Relaxed structures: NiCu2O4

In NiCu2O4, one Ni atom in 4 was replaced by Co or Pd. All runs used one cell of 28 atoms, in which the atoms and the lattice relaxed.

NiCu2O4 (Fddd), spin-polarized, relaxed in r2SCAN:
{"group": "Fddd", "origin": 2, "cell": {"a": 7.733, "b": 7.773, "c": 9.856}, "sites": [["Cu", "16c", 0, 0, 0], ["Ni", "8b", 0.125, 0.125, 0.625], ["O", "32h", 0.0098, 0.0109, 0.2624]]}

NiCu2O4 (Fddd), spin-polarized, relaxed in PBEsol:
{"group": "Fddd", "origin": 2, "cell": {"a": 7.806, "b": 7.836, "c": 9.54}, "sites": [["Cu", "16d", 0, 0, 0.5], ["Ni", "8a", 0.125, 0.125, 0.125], ["O", "32h", 0.012, 0.0128, 0.7678]]}

Co substituting for Ni in NiCu2O4 (Fddd), 1 in 4, spin-polarized, relaxed in r2SCAN:
{"group": "C222", "cell": {"a": 7.769, "b": 9.856, "c": 7.762}, "sites": [["Co", "2a", 0, 0, 0], ["Cu", "8l", 0.1249, 0.1256, 0.375], ["Cu", "8l", 0.125, 0.375, 0.1249], ["Ni", "2c", 0, 0.5, 0.5], ["Ni", "4k", 0.25, 0.25, 0.7496], ["O", "8l", 0.1143, 0.361, 0.8854], ["O", "8l", 0.1144, 0.1384, 0.6147], ["O", "8l", 0.135, 0.1095, 0.1347], ["O", "8l", 0.1356, 0.3879, 0.3645]]}

Co substituting for Ni in NiCu2O4 (Fddd), 1 in 4, spin-polarized, relaxed in PBEsol:
{"group": "C222", "cell": {"a": 7.819, "b": 9.614, "c": 7.807}, "sites": [["Co", "2a", 0, 0, 0], ["Cu", "8l", 0.125, 0.1252, 0.3748], ["Cu", "8l", 0.1252, 0.3756, 0.1248], ["Ni", "2c", 0, 0.5, 0.5], ["Ni", "4k", 0.25, 0.25, 0.7494], ["O", "8l", 0.1124, 0.3564, 0.887], ["O", "8l", 0.1126, 0.1432, 0.613], ["O", "8l", 0.1362, 0.1039, 0.1358], ["O", "8l", 0.1373, 0.3928, 0.3629]]}

Pd substituting for Ni in NiCu2O4 (Fddd), 1 in 4, spin-polarized, relaxed in r2SCAN:
{"group": "C222", "cell": {"a": 7.821, "b": 9.986, "c": 7.77}, "sites": [["Cu", "8l", 0.1204, 0.3711, 0.1287], ["Cu", "8l", 0.1281, 0.1286, 0.3803], ["Ni", "2c", 0, 0.5, 0.5], ["Ni", "4k", 0.25, 0.25, 0.7517], ["O", "8l", 0.1116, 0.1385, 0.619], ["O", "8l", 0.117, 0.3633, 0.8874], ["O", "8l", 0.1336, 0.3863, 0.3686], ["O", "8l", 0.1441, 0.1262, 0.1435], ["Pd", "2a", 0, 0, 0]]}

Pd substituting for Ni in NiCu2O4 (Fddd), 1 in 4, spin-polarized, relaxed in PBEsol:
{"group": "C222", "cell": {"a": 7.895, "b": 9.397, "c": 7.94}, "sites": [["Cu", "8l", 0.1203, 0.3733, 0.1289], ["Cu", "8l", 0.1278, 0.1274, 0.3811], ["Ni", "2c", 0, 0.5, 0.5], ["Ni", "4k", 0.25, 0.25, 0.7525], ["O", "8l", 0.1108, 0.1429, 0.6152], ["O", "8l", 0.1155, 0.3602, 0.8911], ["O", "8l", 0.1353, 0.3912, 0.3653], ["O", "8l", 0.1453, 0.1179, 0.1485], ["Pd", "2a", 0, 0, 0]]}
